ZrCoN2 (R-3m)

This crystal was derived from ZrTiN2 (R-3m; itself made from TiN by substitution) by replacing Ti by Co.

Method
We optimised the atoms and lattice with plane-wave PBEsol in Quantum ESPRESSO, keeping the symmetry. We then ran LDA (VASP) on the result. For comparison we relaxed it with the machine-learned potential SevenNet-0.

Computing times, on virtual CPUs of a shared server
Method | k-points | One run
PBEsol (Quantum ESPRESSO) | 13×13×13 | 2 min on 8 CPUs
LDA (VASP) | 13×13×13 | not given
SevenNet-0 | n/a | under 1 s on 1 CPU
One run is the wall time to compute the 4-atom cell from scratch, at fixed geometry with those k-points, plus any analysis of its bands, orbitals and charges, which differs between methods.

A machine-learned potential finds that this structure, once disturbed, distorts and gains at least 38 meV per atom. The density of states is a broadened average over interpolated bands, and can be 20% or more from the value at the Fermi level itself. The Fermi velocity is from interpolated bands, which at times puts it 10 to 20% too low. Bulk ZrCoN2 was computed with parallel spins. At its relaxed geometry under PBEsol, one antiparallel start ends about 35 meV per magnetic atom lower, so the moment, gap and stability given are not the ground state's.

Structure
data_ZrCoN2
_symmetry_space_group_name_H-M 'R-3m'
_symmetry_Int_Tables_number 166
_cell_length_a 3.179
_cell_length_b 3.179
_cell_length_c 13.359
_cell_angle_alpha 90
_cell_angle_beta 90
_cell_angle_gamma 120
loop_
_atom_site_label
_atom_site_fract_x
_atom_site_fract_y
_atom_site_fract_z
N1 0 0 0.2574
Co1 0 0 0
Zr1 0 0 0.5

Properties
Property | Method and value
Formation energy (eV/atom) | PBEsol gives −0.839, SevenNet-0 gives −0.610
Spin moment per atom (μB) | PBEsol gives 0.23, LDA gives 0.16
Volume per atom (Å³) | PBEsol gives 9.74, SevenNet-0 gives 10.04
Density of states at E_F (states/eV per atom) | PBEsol gives 0.64, LDA gives 0.72
Mean Fermi velocity (10⁵ m/s) | PBEsol gives 2.8, LDA gives 3.0

It has no band gap in PBEsol, and the states at the Fermi level are mainly Co d and N p.

Stability
At 0 K, SevenNet-0 finds it unstable against strain.